Ti3Te5Se (P31m)

This crystal was built from TiTe2 (P-3m1) by replacing 16.7% of the Te by Se in an ordered pattern.

Method
Structure relaxed by r2SCAN+D3(BJ) in our DFT code. Also run on that structure: LDA (GPAW). Relaxed separately: the hybrid HSE06+D3(BJ) (our DFT code) and rVV10 (our DFT code).

Computing times, on virtual CPUs of a shared AMD EPYC server
Method | k-points | One run
r2SCAN+D3(BJ) (our DFT code) | 5×5×5 | 59 s on 1 CPU
rVV10 (our DFT code) | 5×5×5 | 48 s on 1 CPU
LDA (GPAW) | 5×5×5 | not given
MVS (VASP) | 5×5×5 | not given
r2SCAN+rVV10 (VASP) | 5×5×5 | not given
HSE06+D3(BJ) (our DFT code) | 5×5×5 | 2.5 min on 4 CPUs
One run is the wall time to compute the 9-atom cell from scratch, at fixed geometry with those k-points, plus any analysis of its bands, orbitals and charges, which differs between methods.

HSE06+D3(BJ) (our DFT code): In tests on layered crystals, this functional made a layer's own lattice about 1% too small, and put the layers about 3% too close. HSE06+D3(BJ) tends to make a metal's bands too wide and its moments too large, so a GGA is often nearer to measurement. The density of states is a broadened average over interpolated bands, and can be 20% or more from the value at the Fermi level itself.

Structure
The crystal is trigonal (P31m). Its primitive cell in fractional coordinates:
a, b, c = 6.504, 6.477, 6.477 Å; α, β, γ = 60°, 90°, 90°
Ti 0.993 0.0086 0.9914
Ti 0.993 0.3333 0.3419
Ti 0.993 0.6581 0.6667
Se 0.7724 0.3333 0.6667
Te 0.736 0.6667 0
Te 0.736 0 0.3333
Te 0.2589 0.3333 0.0038
Te 0.2589 0.6705 0.3295
Te 0.2589 0.9962 0.6667

Properties
Property | r2SCAN+D3(BJ) | HSE06+D3(BJ) | rVV10 | LDA
Formation energy (eV/atom) | −0.904 | −0.903 | −0.718 | n/a
Volume per atom (Å³) | 26.26 | 23.87 | 27.20 | n/a
Bulk modulus (GPa) | n/a | 43 | 33 | n/a
Density of states within 0.4 eV of E_F (states/eV per atom) | 0.44 | 0.30 | 0.55 | 0.54
Shear modulus (GPa) | n/a | 33 | 19 | n/a

It has no band gap in r2SCAN+D3(BJ), and the states at the Fermi level are mainly Ti d. It has none in HSE06+D3(BJ) either.

Stability
At 0 K, r2SCAN+D3(BJ) finds no imaginary vibration at the zone centre. Its r2SCAN+D3(BJ) energy of mixing from TiTe2 and TiSe2 in the P-3m1 structure is +5 meV/atom.